Relaxed structures from a DFT study of interstitial Ag in HfO2 (P42/nmc)

They can include metastable forms and reference structures, such as a clean host or a free molecule. Learned potentials proposed many of the starting structures, and made any amorphous part.

A periodic cell (AgHf20O40, charge +1), relaxed in r2SCAN:
61
Lattice="3.5764 7.1528 -5.2019 3.5764 7.1528 5.2019 7.1528 -3.5764 -5.2019" pbc="T T T"
O 9.786 2.7 -8.051
O 8.031 4.511 -7.546
Hf 9.844 4.437 -6.55
Hf 6.292 4.477 -6.465
O 6.279 6.334 -5.614
O 6.219 2.665 -5.471
O 9.883 2.698 -5.473
O 13.391 9.765 -5.48
O 9.873 6.152 -5.413
O 8.072 0.938 -4.965
O 8.032 4.421 -4.969
O 4.487 4.451 -5.025
O 11.513 8.052 -4.915
O 8.362 8.029 -4.768
Hf 7.92 -0.747 -3.876
Hf 4.502 2.704 -3.91
Hf 8.048 2.681 -3.873
Hf 4.323 6.131 -3.934
Hf 8.179 6.109 -3.879
Hf 11.606 6.291 -3.902
Ag 6.264 8.042 -3.905
Hf 11.621 9.836 -3.944
Hf 8.194 9.965 -3.94
O 2.67 2.576 -2.974
O 6.245 5.942 -3.049
O 6.277 10.139 -3.037
O 9.832 2.567 -2.899
O 6.265 2.79 -2.897
O 6.241 -0.912 -2.787
O 9.858 6.269 -2.789
O 9.881 9.812 -2.846
O 4.366 4.436 -2.401
O 8.155 11.657 -2.403
O 4.557 0.946 -2.286
O 7.976 0.915 -2.333
O 8.125 4.443 -2.336
O 11.641 8.001 -2.34
O 4.548 8.025 -2.204
O 7.973 8.049 -2.199
Hf 2.685 0.893 -1.571
Hf 6.225 4.469 -1.439
Hf 6.299 11.63 -1.435
Hf 2.652 4.464 -1.264
Hf 9.83 8.078 -1.347
Hf 6.263 0.859 -1.172
Hf 9.834 4.511 -1.173
Hf 6.259 8.05 -1.039
O 2.685 2.606 -0.407
O 6.283 2.759 -0.279
O 6.318 6.176 -0.328
O 6.203 9.922 -0.322
O 9.801 6.365 -0.209
O 4.46 4.493 0.177
O 8.157 4.468 0.285
O 0.591 0.912 0.43
O 4.578 8.035 0.367
O 7.94 8.064 0.368
Hf 4.441 6.241 1.29
Hf 8.069 6.232 1.299
O 6.274 6.364 2.222
O 4.389 7.987 2.917

A periodic cell (AgHf20O40, charge +3), relaxed in r2SCAN:
61
Lattice="3.5764 7.1528 -5.2019 3.5764 7.1528 5.2019 7.1528 -3.5764 -5.2019" pbc="T T T"
O 9.674 2.647 -7.907
O 7.968 4.463 -7.541
Hf 6.226 4.473 -6.47
Hf 9.778 4.487 -6.5
O 6.285 6.479 -5.739
O 6.257 2.67 -5.463
O 9.863 6.251 -5.39
O 9.797 2.763 -5.343
O 13.446 9.837 -5.314
O 4.518 4.492 -4.997
O 7.968 4.497 -4.963
O 11.576 8.141 -4.97
O 8.1 0.926 -4.933
O 8.235 8.024 -4.692
Ag 6.258 7.914 -4.368
Hf 4.606 2.695 -3.951
Hf 11.605 6.354 -3.985
Hf 8.156 10.047 -3.996
Hf 7.856 -0.746 -3.851
Hf 8.065 2.741 -3.913
Hf 11.553 9.875 -3.854
Hf 4.246 6.099 -3.713
Hf 8.228 6.112 -3.724
O 6.222 5.917 -3.058
O 6.254 9.514 -3.124
O 6.215 -1 -2.776
O 9.773 2.615 -2.762
O 6.326 2.719 -2.842
O 9.949 6.175 -2.76
O 9.783 9.776 -2.815
O 4.62 0.901 -2.392
O 4.343 4.408 -2.368
O 8.005 11.547 -2.402
O 8.065 0.739 -2.335
O 8.115 4.466 -2.317
O 11.611 7.951 -2.343
O 8 7.718 -2.207
O 4.459 7.755 -2.171
Hf 2.726 1.015 -1.809
Hf 6.215 4.506 -1.392
Hf 6.316 0.897 -1.256
Hf 9.783 8.019 -1.324
Hf 6.276 11.753 -1.252
Hf 9.822 4.468 -1.205
Hf 2.601 4.565 -1.224
Hf 6.235 8.048 -1.181
O 2.822 2.664 -0.548
O 6.192 9.916 -0.48
O 6.167 2.726 -0.254
O 6.368 6.214 -0.334
O 9.859 6.282 -0.171
O 4.445 4.598 0.196
O 8.083 4.433 0.264
O 4.556 8.07 0.345
O 8.028 8.074 0.279
O 0.714 0.889 0.538
Hf 8.018 6.232 1.237
Hf 4.37 6.334 1.335
O 6.278 9.678 2.025
O 6.237 6.294 2.209
O 4.391 7.914 2.929

A periodic cell (AgHf20O40, charge +3, atomic moments summing to 1.9 μB), relaxed in r2SCAN:
61
Lattice="3.5764 7.1528 -5.2019 3.5764 7.1528 5.2019 7.1528 -3.5764 -5.2019" pbc="T T T"
O 9.694 2.607 -7.952
O 7.978 4.449 -7.573
Hf 6.251 4.423 -6.469
Hf 9.771 4.462 -6.538
O 6.348 6.409 -5.8
O 6.277 2.623 -5.441
O 9.827 2.721 -5.414
O 9.873 6.191 -5.406
O 13.414 9.784 -5.386
O 4.548 4.476 -4.995
O 7.992 4.453 -4.98
O 8.17 0.861 -4.92
O 11.526 8.104 -4.942
O 8.35 8.031 -4.75
Ag 6.27 7.952 -4.334
Hf 11.635 6.325 -3.976
Hf 4.585 2.684 -3.935
Hf 8.048 2.682 -3.941
Hf 11.556 9.863 -3.883
Hf 8.168 10.002 -3.937
Hf 7.85 -0.798 -3.814
Hf 4.217 6.119 -3.813
Hf 8.274 6.122 -3.82
O 6.23 6.118 -3.202
O 2.707 2.632 -3.037
O 6.262 9.684 -3.034
O 6.175 -0.974 -2.782
O 9.756 2.611 -2.812
O 6.322 2.727 -2.843
O 9.946 6.187 -2.771
O 9.811 9.794 -2.795
O 4.605 0.925 -2.42
O 4.421 4.477 -2.37
O 8.077 4.525 -2.353
O 8.041 11.586 -2.391
O 8.025 0.753 -2.318
O 8.005 7.817 -2.268
O 4.452 7.889 -2.251
O 11.608 7.958 -2.322
Hf 2.707 0.903 -1.833
Hf 6.247 4.449 -1.373
Hf 2.629 4.49 -1.255
Hf 9.784 8.012 -1.346
Hf 6.264 11.697 -1.322
Hf 6.28 0.884 -1.224
Hf 9.813 4.479 -1.228
Hf 6.235 8.079 -1.192
O 2.809 2.505 -0.47
O 6.351 6.205 -0.429
O 6.193 9.926 -0.376
O 6.222 2.75 -0.238
O 9.821 6.306 -0.188
O 8.11 4.434 0.238
O 4.409 4.522 0.205
O 4.591 8.048 0.317
O 7.966 8.084 0.262
O 0.634 0.886 0.443
Hf 8.036 6.239 1.199
Hf 4.348 6.296 1.287
O 6.238 6.313 2.12
O 4.375 7.917 2.866

A periodic cell (AgHf20O40, charge -1), relaxed in r2SCAN:
61
Lattice="3.5764 7.1528 -5.2019 3.5764 7.1528 5.2019 7.1528 -3.5764 -5.2019" pbc="T T T"
O 9.492 2.554 -7.937
O 10.031 6.198 -7.869
O 8.027 4.591 -7.607
Hf 6.306 4.443 -6.508
Hf 9.74 4.354 -6.505
Hf 9.945 7.846 -6.301
O 6.628 6.286 -5.727
O 6.009 2.664 -5.625
O 13.217 9.724 -5.414
O 9.959 2.671 -5.335
O 9.87 5.993 -5.322
O 4.498 4.613 -5.09
O 8.017 4.263 -5.018
O 8.054 1.027 -4.918
O 8.435 7.959 -4.857
O 11.438 7.925 -4.747
O 7.309 -2.729 -4.568
Hf 4.482 2.745 -4.08
Hf 11.481 9.886 -4.108
Hf 8.012 -0.798 -3.977
Hf 8.056 6.03 -3.995
Ag 6.047 7.891 -3.967
Hf 7.978 9.771 -3.952
Hf 4.091 6.134 -3.764
Hf 8.176 2.67 -3.692
Hf 11.522 6.188 -3.683
O 6.181 5.79 -3.16
O 2.739 2.443 -3.099
O 6.228 2.921 -3.098
O 9.861 9.754 -2.928
O 10.031 2.808 -2.782
O 9.669 6.226 -2.744
O 8.252 11.74 -2.472
O 4.746 0.877 -2.371
O 4.239 4.427 -2.442
O 8.074 4.384 -2.334
O 7.922 8.192 -2.257
O 8.028 1.161 -2.205
O 11.583 7.693 -2.162
O 4.396 7.536 -2.047
Hf 2.878 0.929 -1.568
Hf 6.129 4.402 -1.504
Hf 6.435 11.701 -1.463
Hf 9.729 8.052 -1.365
Hf 2.575 4.514 -1.208
Hf 9.793 4.495 -1.156
Hf 6.199 8.028 -1.101
O 2.872 2.688 -0.503
O 6.35 9.949 -0.488
O 6.393 2.67 -0.428
O 6.193 6.152 -0.436
O 9.815 6.408 -0.146
O 4.563 4.38 0.137
O 8.068 4.567 0.252
O 7.914 8.011 0.282
O 4.693 8.047 0.473
Hf 4.595 6.128 1.16
Hf 8.217 6.296 1.374
O 2.666 3.395 2.053
O 6.33 6.508 2.146
O 4.479 8.289 3.233

A periodic cell (AgHf20O40, charge -3), relaxed in r2SCAN:
61
Lattice="3.5764 7.1528 -5.2019 3.5764 7.1528 5.2019 7.1528 -3.5764 -5.2019" pbc="T T T"
O 9.653 2.72 -7.92
O 8.013 4.44 -7.62
Hf 6.236 4.444 -6.616
Hf 9.728 4.355 -6.536
O 6.92 6.162 -5.762
O 6.628 2.628 -5.694
O 10.146 2.581 -5.524
O 13.31 9.717 -5.481
O 10.003 6.086 -5.445
O 11.528 8.034 -5.102
O 8.201 0.754 -5.039
O 4.87 4.409 -5.023
O 8.359 4.306 -4.9
O 8.588 7.963 -4.744
O 7.119 -2.7 -4.448
Hf 7.927 2.566 -3.958
Hf 11.559 6.377 -3.97
Ag 5.868 7.814 -4.036
Hf 7.921 9.775 -4.01
Hf 11.506 9.825 -3.994
Hf 4.08 5.87 -3.899
Hf 8.072 6.064 -3.933
Hf 7.836 -0.879 -3.802
Hf 4.245 2.849 -3.789
O 6.2 2.91 -3.085
O 6.22 5.867 -3.054
O 9.734 9.886 -2.978
O 9.716 2.548 -2.933
O 6.196 10.174 -2.943
O 2.457 2.478 -2.795
O 9.858 6.174 -2.805
O 6.1 -0.862 -2.748
O 7.853 0.925 -2.454
O 11.468 8.048 -2.503
O 4.535 1.063 -2.348
O 8.102 4.445 -2.308
O 4.4 4.464 -2.268
O 7.914 8.138 -2.277
O 8.006 11.792 -2.27
O 4.502 8.271 -2.041
Hf 2.531 4.454 -1.456
Hf 6.089 11.652 -1.469
Hf 2.761 0.866 -1.405
Hf 6.27 4.474 -1.357
Hf 9.723 8.081 -1.403
Hf 6.19 0.755 -1.208
Hf 9.777 4.51 -1.12
Hf 6.245 8.15 -1.047
O 6.432 2.664 -0.47
O 3.21 2.773 -0.534
O 6.506 6.304 -0.42
O 9.732 6.417 -0.235
O 6.27 9.984 -0.233
O 8.02 4.487 0.267
O 8.037 8.214 0.31
O 4.873 4.484 0.4
O 4.75 8.025 0.573
Hf 8.007 6.308 1.236
Hf 4.384 6.173 1.372
O 6.28 6.33 2.229
O 4.415 7.72 3.296

A periodic cell (AgHf20O40, atomic moments summing to 0.9 μB), relaxed in r2SCAN:
61
Lattice="3.5764 7.1528 -5.2019 3.5764 7.1528 5.2019 7.1528 -3.5764 -5.2019" pbc="T T T"
O 9.56 2.581 -7.962
O 7.997 4.543 -7.611
Hf 9.744 4.367 -6.537
Hf 6.292 4.459 -6.48
Hf 9.913 7.87 -6.319
O 6.588 6.309 -5.7
O 6.026 2.654 -5.608
O 9.971 2.679 -5.394
O 9.859 6.024 -5.352
O 13.252 9.74 -5.424
O 4.508 4.598 -5.078
O 8.02 4.282 -5.021
O 8.095 1.02 -4.92
O 8.372 7.987 -4.857
O 11.447 7.949 -4.801
O 7.467 -2.711 -4.629
Hf 11.52 9.87 -4.082
Hf 4.492 2.732 -4.042
Hf 8.078 6.035 -3.98
Ag 6.101 7.957 -3.971
Hf 7.977 -0.743 -3.934
Hf 8.081 9.828 -3.94
Hf 4.146 6.141 -3.783
Hf 8.158 2.673 -3.725
Hf 11.539 6.219 -3.713
O 6.25 2.918 -3.066
O 6.202 5.85 -3.139
O 2.733 2.523 -3.027
O 6.258 10.308 -3.028
O 9.866 9.712 -2.923
O 9.992 2.719 -2.807
O 9.7 6.24 -2.766
O 6.358 -0.958 -2.699
O 8.23 11.684 -2.475
O 4.704 0.933 -2.38
O 4.283 4.443 -2.425
O 8.016 1.053 -2.27
O 8.1 4.398 -2.345
O 7.883 8.12 -2.28
O 11.578 7.756 -2.195
O 4.448 7.683 -2.1
Hf 2.84 0.925 -1.594
Hf 6.165 4.421 -1.5
Hf 9.713 8.048 -1.384
Hf 6.415 11.665 -1.439
Hf 2.591 4.474 -1.229
Hf 9.821 4.508 -1.166
Hf 6.203 8.044 -1.049
O 2.711 2.63 -0.411
O 6.359 2.689 -0.392
O 6.192 6.151 -0.399
O 6.345 9.948 -0.387
O 9.811 6.399 -0.164
O 4.499 4.381 0.137
O 8.091 4.541 0.247
O 7.914 8.014 0.292
O 4.684 8.051 0.475
Hf 4.555 6.143 1.174
Hf 8.172 6.271 1.345
O 6.309 6.477 2.169
O 4.46 8.232 3.134

A periodic cell (AgHf20O40, charge +2, atomic moments summing to 0.9 μB), relaxed in r2SCAN:
61
Lattice="3.5764 7.1528 -5.2019 3.5764 7.1528 5.2019 7.1528 -3.5764 -5.2019" pbc="T T T"
O 9.705 2.645 -7.971
O 7.97 4.441 -7.543
Hf 6.239 4.48 -6.461
Hf 9.778 4.459 -6.533
O 6.277 6.405 -5.679
O 6.255 2.662 -5.472
O 9.822 2.735 -5.395
O 9.879 6.191 -5.408
O 13.412 9.778 -5.399
O 4.504 4.466 -5.001
O 7.999 4.463 -4.968
O 8.107 0.91 -4.922
O 11.524 8.106 -4.929
O 8.329 8.033 -4.761
Ag 6.251 7.944 -4.168
Hf 11.618 6.328 -3.953
Hf 8.145 10.017 -4.006
Hf 4.558 2.703 -3.929
Hf 8.049 2.714 -3.909
Hf 11.553 9.873 -3.884
Hf 7.869 -0.767 -3.844
Hf 4.257 6.118 -3.808
Hf 8.224 6.119 -3.794
O 2.69 2.53 -3.071
O 6.227 5.89 -3.102
O 6.258 9.747 -3.024
O 6.293 2.736 -2.865
O 6.208 -1.005 -2.791
O 9.782 2.584 -2.826
O 9.925 6.188 -2.77
O 9.788 9.757 -2.843
O 4.593 0.887 -2.381
O 4.345 4.418 -2.378
O 8.053 11.589 -2.396
O 8.012 0.785 -2.313
O 8.12 4.453 -2.323
O 11.614 7.956 -2.322
O 4.487 7.82 -2.203
O 7.971 7.779 -2.242
Hf 2.721 0.947 -1.686
Hf 6.218 4.51 -1.431
Hf 9.776 8.046 -1.354
Hf 6.27 11.692 -1.333
Hf 6.27 0.894 -1.193
Hf 2.616 4.532 -1.236
Hf 9.834 4.494 -1.182
Hf 6.234 8.079 -1.143
O 2.832 2.644 -0.477
O 6.388 6.216 -0.363
O 6.174 9.927 -0.368
O 6.231 2.766 -0.273
O 9.819 6.338 -0.194
O 4.463 4.578 0.192
O 8.144 4.453 0.283
O 7.986 8.095 0.28
O 4.581 8.045 0.351
O 0.613 0.909 0.479
Hf 8.033 6.256 1.239
Hf 4.385 6.302 1.334
O 6.252 6.307 2.207
O 4.4 7.915 2.929

A periodic cell (AgHf20O40, charge +4, atomic moments summing to 0.9 μB), relaxed in r2SCAN:
61
Lattice="3.5764 7.1528 -5.2019 3.5764 7.1528 5.2019 7.1528 -3.5764 -5.2019" pbc="T T T"
O 9.733 2.632 -7.876
O 8.009 4.496 -7.542
Hf 9.798 4.49 -6.475
Hf 6.279 4.418 -6.426
O 6.333 6.428 -5.853
O 6.285 2.626 -5.363
O 9.796 2.705 -5.36
O 9.829 6.261 -5.354
O 13.445 9.833 -5.31
O 11.614 8.103 -4.955
O 8.116 0.855 -4.915
O 4.556 4.476 -4.936
O 7.974 4.478 -4.924
O 8.201 8.057 -4.735
Ag 6.25 8.028 -4.507
Hf 11.622 6.311 -3.994
Hf 4.619 2.641 -3.919
Hf 8.035 2.673 -3.923
Hf 7.828 -0.812 -3.771
Hf 4.242 6.1 -3.757
Hf 8.263 6.15 -3.773
Hf 11.608 9.825 -3.819
Hf 8.238 9.971 -3.768
O 6.239 6.405 -3.177
O 2.714 2.613 -3.129
O 6.262 9.655 -3.131
O 6.149 -0.914 -2.739
O 9.718 2.625 -2.744
O 6.348 2.706 -2.748
O 9.941 6.219 -2.739
O 9.897 9.838 -2.682
O 4.606 0.971 -2.409
O 8.051 0.732 -2.311
O 4.462 4.493 -2.323
O 8.021 4.595 -2.322
O 4.415 8.027 -2.254
O 8.086 7.978 -2.261
O 11.637 7.974 -2.331
O 8.039 11.58 -2.326
Hf 2.679 0.873 -1.963
Hf 6.297 0.881 -1.264
Hf 9.777 4.454 -1.265
Hf 6.25 8.036 -1.264
Hf 9.846 7.994 -1.273
Hf 6.237 4.354 -1.241
Hf 2.64 4.49 -1.224
Hf 6.262 11.713 -1.236
O 2.614 2.463 -0.622
O 6.308 6.188 -0.475
O 6.205 9.88 -0.451
O 9.829 6.227 -0.151
O 6.205 2.655 -0.113
O 8.038 4.388 0.243
O 4.37 4.44 0.266
O 4.507 8.036 0.286
O 8 8.035 0.272
O 0.723 0.855 0.471
Hf 8.042 6.188 1.204
Hf 4.298 6.275 1.29
O 6.214 6.301 2.049
O 4.326 7.909 2.816

A periodic cell (AgHf20O40, charge -2, atomic moments summing to 0.8 μB), relaxed in r2SCAN:
61
Lattice="3.5764 7.1528 -5.2019 3.5764 7.1528 5.2019 7.1528 -3.5764 -5.2019" pbc="T T T"
O 9.995 4.402 -9.195
O 9.46 2.376 -7.92
O 7.899 4.496 -7.756
O 9.763 6.349 -7.668
Hf 9.703 4.344 -6.728
Hf 6.315 4.334 -6.441
Hf 9.887 7.86 -6.173
O 6.898 6.21 -5.893
O 10.187 2.73 -5.604
O 6.178 2.547 -5.451
O 13.202 9.733 -5.517
O 9.908 5.934 -5.268
O 6.373 -0.704 -5.247
O 8.095 4.155 -5.093
O 4.628 4.663 -5.129
O 8.46 0.87 -4.742
O 8.417 7.903 -4.72
O 11.372 8 -4.652
Ag 5.774 7.95 -4.451
Hf 11.574 10.041 -4.099
Hf 8.072 5.948 -4.044
Hf 8.119 9.8 -3.966
Hf 4.485 2.712 -3.949
Hf 4.107 6.155 -3.8
Hf 7.863 -0.809 -3.661
Hf 8.101 2.584 -3.737
Hf 11.435 6.248 -3.651
O 6.252 5.878 -3.224
O 10.002 2.509 -2.993
O 2.67 2.585 -2.99
O 6.272 2.958 -3.002
O 6.28 10.105 -2.953
O 9.947 9.656 -2.847
O 9.586 6.289 -2.668
O 4.331 4.445 -2.473
O 8.314 11.62 -2.508
O 4.683 1.071 -2.422
O 8.22 4.3 -2.381
O 7.857 8.247 -2.326
O 8.02 0.97 -2.166
O 4.462 8.176 -2.138
O 11.552 7.569 -1.968
Hf 2.765 0.882 -1.734
Hf 6.231 4.475 -1.489
Hf 6.51 11.69 -1.529
Hf 9.636 8.031 -1.407
Hf 2.658 4.384 -1.208
Hf 6.207 8.239 -1.121
Hf 9.825 4.586 -1.007
O 5.953 6.31 -0.677
O 3.228 2.532 -0.482
O 6.341 2.695 -0.336
O 6.503 10.072 -0.319
O 7.809 4.71 0.047
O 4.608 4.418 0.163
O 7.937 7.981 0.225
O 4.843 8.184 0.498
Hf 4.566 6.238 1.047
Hf 8.231 6.28 1.371
O 6.336 6.529 2.016
O 4.332 8.158 3.023

A periodic cell (AgHf20O40, charge +4, net moment 1 μB), relaxed in HSE06:
61
Lattice="3.5764 7.1528 -5.2019 3.5764 7.1528 5.2019 7.1528 -3.5764 -5.2019" pbc="T T T"
O 9.736 2.621 -7.862
O 8.018 4.498 -7.568
Hf 9.801 4.487 -6.469
Hf 6.285 4.421 -6.431
O 6.337 6.413 -5.856
O 9.795 2.691 -5.356
O 6.287 2.625 -5.341
O 9.829 6.262 -5.336
O 13.443 9.84 -5.297
O 11.623 8.098 -4.97
O 8.121 0.841 -4.933
O 4.557 4.484 -4.949
O 7.98 4.472 -4.941
O 8.18 8.056 -4.741
Ag 6.246 8.045 -4.515
Hf 11.621 6.308 -3.982
Hf 4.611 2.645 -3.922
Hf 8.034 2.661 -3.925
Hf 7.833 -0.823 -3.76
Hf 4.244 6.115 -3.763
Hf 8.264 6.158 -3.791
Hf 11.606 9.82 -3.814
Hf 8.233 9.952 -3.741
O 6.245 6.504 -3.224
O 2.715 2.643 -3.079
O 6.257 9.665 -3.096
O 6.151 -0.904 -2.717
O 9.719 2.642 -2.728
O 6.345 2.694 -2.724
O 9.931 6.224 -2.721
O 9.904 9.844 -2.657
O 4.601 0.964 -2.428
O 8.055 0.748 -2.324
O 4.482 4.507 -2.34
O 7.998 4.604 -2.341
O 4.402 8.037 -2.264
O 8.096 8.005 -2.265
O 11.633 7.973 -2.347
O 8.036 11.587 -2.338
Hf 2.677 0.847 -1.976
Hf 6.301 0.876 -1.27
Hf 9.763 4.459 -1.284
Hf 6.25 8.048 -1.274
Hf 9.845 7.991 -1.263
Hf 6.233 4.334 -1.214
Hf 2.645 4.468 -1.232
Hf 6.268 11.712 -1.226
O 2.622 2.415 -0.581
O 6.286 6.19 -0.487
O 6.225 9.881 -0.411
O 6.207 2.639 -0.082
O 9.83 6.22 -0.134
O 8.028 4.383 0.219
O 4.365 4.417 0.25
O 4.506 8.037 0.269
O 7.996 8.03 0.263
O 0.74 0.857 0.459
Hf 8.052 6.178 1.205
Hf 4.297 6.264 1.273
O 6.212 6.281 2.045
O 4.325 7.925 2.785

A periodic cell (AgHf20O40, charge +3), relaxed in HSE06:
61
Lattice="3.5764 7.1528 -5.2019 3.5764 7.1528 5.2019 7.1528 -3.5764 -5.2019" pbc="T T T"
O 9.678 2.651 -7.893
O 7.971 4.466 -7.562
Hf 6.23 4.482 -6.47
Hf 9.781 4.488 -6.498
O 6.284 6.495 -5.687
O 6.263 2.672 -5.449
O 9.856 6.252 -5.372
O 9.797 2.758 -5.328
O 13.445 9.835 -5.293
O 4.525 4.498 -5.011
O 7.964 4.495 -4.979
O 11.574 8.14 -4.989
O 8.092 0.922 -4.949
O 8.206 8.027 -4.702
Ag 6.26 7.924 -4.367
Hf 4.607 2.697 -3.957
Hf 11.604 6.357 -3.987
Hf 8.155 10.047 -3.995
Hf 8.062 2.737 -3.911
Hf 11.553 9.873 -3.851
Hf 7.854 -0.749 -3.85
Hf 4.251 6.102 -3.705
Hf 8.227 6.112 -3.722
O 6.252 9.492 -3.141
O 6.225 5.929 -3.038
O 6.217 -0.996 -2.758
O 6.322 2.715 -2.825
O 9.783 9.78 -2.798
O 9.775 2.617 -2.749
O 9.948 6.178 -2.743
O 4.617 0.899 -2.416
O 4.343 4.399 -2.382
O 11.61 7.958 -2.366
O 8.002 11.55 -2.413
O 8.068 0.745 -2.344
O 8.119 4.46 -2.331
O 8.003 7.724 -2.221
O 4.458 7.766 -2.186
Hf 2.724 1.006 -1.813
Hf 6.217 4.5 -1.39
Hf 6.311 0.897 -1.258
Hf 9.783 8.02 -1.327
Hf 9.826 4.464 -1.207
Hf 2.599 4.559 -1.225
Hf 6.238 8.045 -1.185
Hf 6.278 11.757 -1.243
O 2.814 2.66 -0.539
O 6.195 9.915 -0.465
O 6.362 6.214 -0.314
O 6.173 2.722 -0.235
O 9.855 6.278 -0.159
O 8.084 4.429 0.243
O 4.441 4.593 0.177
O 4.549 8.068 0.327
O 8.027 8.074 0.262
O 0.746 0.89 0.525
Hf 8.019 6.228 1.234
Hf 4.372 6.328 1.334
O 6.277 9.686 2.034
O 6.24 6.286 2.232
O 4.391 7.916 2.905

A periodic cell (AgHf20O40, charge +2, net moment 1 μB), relaxed in HSE06:
61
Lattice="3.5764 7.1528 -5.2019 3.5764 7.1528 5.2019 7.1528 -3.5764 -5.2019" pbc="T T T"
O 9.707 2.647 -7.957
O 7.97 4.443 -7.56
Hf 6.24 4.49 -6.458
Hf 9.782 4.459 -6.534
O 6.274 6.42 -5.636
O 6.257 2.663 -5.455
O 9.819 2.736 -5.381
O 9.876 6.187 -5.387
O 13.416 9.774 -5.382
O 4.506 4.468 -5.021
O 7.995 4.466 -4.983
O 8.109 0.909 -4.939
O 11.525 8.104 -4.95
O 8.311 8.033 -4.773
Ag 6.254 7.95 -4.178
Hf 11.617 6.327 -3.953
Hf 8.147 10.018 -4.007
Hf 4.557 2.703 -3.931
Hf 8.046 2.713 -3.909
Hf 11.553 9.869 -3.883
Hf 7.866 -0.765 -3.843
Hf 4.261 6.116 -3.809
Hf 8.223 6.119 -3.788
O 2.687 2.534 -3.051
O 6.226 5.904 -3.078
O 6.257 9.73 -3.022
O 6.209 -1 -2.77
O 9.783 2.583 -2.812
O 6.291 2.733 -2.845
O 9.924 6.191 -2.752
O 9.787 9.762 -2.826
O 4.59 0.89 -2.396
O 4.344 4.417 -2.4
O 8.054 11.588 -2.416
O 8.009 0.79 -2.332
O 8.124 4.452 -2.34
O 7.971 7.782 -2.258
O 11.614 7.961 -2.343
O 4.49 7.826 -2.223
Hf 2.718 0.943 -1.691
Hf 6.22 4.51 -1.432
Hf 9.776 8.047 -1.354
Hf 6.27 11.687 -1.337
Hf 6.266 0.891 -1.191
Hf 2.615 4.526 -1.238
Hf 9.837 4.49 -1.179
Hf 6.236 8.073 -1.144
O 2.826 2.639 -0.462
O 6.179 9.924 -0.352
O 6.231 2.768 -0.254
O 6.382 6.214 -0.339
O 9.821 6.338 -0.176
O 4.461 4.575 0.169
O 8.144 4.449 0.264
O 4.581 8.044 0.333
O 7.986 8.092 0.266
O 0.639 0.909 0.464
Hf 8.032 6.248 1.241
Hf 4.386 6.298 1.33
O 6.252 6.304 2.23
O 4.399 7.917 2.908

A periodic cell (AgHf20O40, charge +1), relaxed in HSE06:
61
Lattice="3.5764 7.1528 -5.2019 3.5764 7.1528 5.2019 7.1528 -3.5764 -5.2019" pbc="T T T"
O 9.788 2.704 -8.034
O 8.03 4.509 -7.563
Hf 9.843 4.438 -6.552
Hf 6.291 4.477 -6.464
O 6.278 6.333 -5.592
O 6.221 2.663 -5.453
O 9.879 2.699 -5.455
O 13.39 9.762 -5.461
O 9.871 6.15 -5.395
O 8.075 0.937 -4.981
O 8.028 4.423 -4.983
O 4.49 4.454 -5.041
O 11.515 8.052 -4.933
O 8.349 8.03 -4.786
Hf 7.922 -0.748 -3.874
Hf 4.503 2.705 -3.911
Hf 8.047 2.681 -3.869
Hf 4.323 6.133 -3.935
Hf 8.177 6.111 -3.877
Hf 11.606 6.292 -3.901
Ag 6.263 8.043 -3.906
Hf 11.623 9.837 -3.944
Hf 8.193 9.964 -3.94
O 2.67 2.579 -2.957
O 6.244 5.956 -3.031
O 6.277 10.126 -3.02
O 9.833 2.569 -2.881
O 6.263 2.79 -2.879
O 6.244 -0.915 -2.772
O 9.856 6.273 -2.772
O 9.88 9.809 -2.832
O 7.974 0.916 -2.352
O 4.365 4.438 -2.418
O 8.126 4.443 -2.354
O 11.642 8.004 -2.358
O 8.156 11.655 -2.42
O 4.552 0.945 -2.309
O 4.548 8.026 -2.225
O 7.973 8.048 -2.221
Hf 2.684 0.893 -1.566
Hf 6.225 4.475 -1.438
Hf 9.829 8.078 -1.351
Hf 6.298 11.623 -1.436
Hf 2.653 4.462 -1.262
Hf 6.258 0.859 -1.174
Hf 9.84 4.51 -1.174
Hf 6.26 8.05 -1.044
O 2.685 2.606 -0.385
O 6.285 2.759 -0.259
O 6.317 6.181 -0.305
O 6.205 9.917 -0.299
O 9.804 6.367 -0.192
O 4.457 4.49 0.161
O 8.157 4.469 0.267
O 4.575 8.035 0.348
O 7.944 8.063 0.35
O 0.603 0.913 0.412
Hf 4.441 6.24 1.29
Hf 8.07 6.23 1.3
O 6.274 6.361 2.241
O 4.393 7.988 2.893

A periodic cell (AgHf20O40, net moment 1 μB), relaxed in HSE06:
61
Lattice="3.5764 7.1528 -5.2019 3.5764 7.1528 5.2019 7.1528 -3.5764 -5.2019" pbc="T T T"
O 9.564 2.588 -7.948
O 9.933 6.185 -7.888
O 7.998 4.544 -7.628
Hf 9.743 4.368 -6.537
Hf 6.291 4.46 -6.484
Hf 9.909 7.869 -6.321
O 6.576 6.308 -5.682
O 6.034 2.657 -5.593
O 9.97 2.679 -5.38
O 13.25 9.736 -5.408
O 9.854 6.025 -5.336
O 4.515 4.602 -5.087
O 8.016 4.283 -5.036
O 8.097 1.013 -4.937
O 8.353 7.988 -4.868
O 11.448 7.952 -4.815
O 7.478 -2.715 -4.641
Hf 11.519 9.873 -4.081
Hf 4.495 2.733 -4.039
Hf 8.079 6.034 -3.976
Ag 6.114 7.947 -3.969
Hf 7.982 -0.752 -3.929
Hf 8.077 9.832 -3.94
Hf 4.146 6.142 -3.78
Hf 8.156 2.667 -3.727
Hf 11.54 6.222 -3.717
O 6.251 2.913 -3.05
O 6.201 5.868 -3.127
O 2.733 2.531 -3.011
O 6.264 10.308 -3.016
O 9.863 9.714 -2.909
O 9.987 2.716 -2.793
O 9.702 6.244 -2.753
O 8.231 11.681 -2.487
O 4.703 0.931 -2.402
O 4.284 4.442 -2.434
O 8.102 4.401 -2.364
O 8.013 1.051 -2.283
O 7.887 8.116 -2.296
O 11.578 7.768 -2.212
O 4.447 7.685 -2.111
Hf 2.845 0.924 -1.595
Hf 6.171 4.427 -1.497
Hf 9.716 8.05 -1.383
Hf 6.415 11.662 -1.433
Hf 2.59 4.474 -1.23
Hf 9.827 4.503 -1.172
Hf 6.205 8.047 -1.053
O 2.708 2.63 -0.398
O 6.353 2.688 -0.377
O 6.194 6.158 -0.38
O 6.338 9.945 -0.363
O 9.815 6.399 -0.153
O 4.495 4.382 0.124
O 8.085 4.539 0.225
O 7.917 8.014 0.277
O 4.678 8.051 0.46
Hf 4.552 6.141 1.176
Hf 8.172 6.266 1.341
O 6.31 6.473 2.182
O 4.466 8.225 3.113
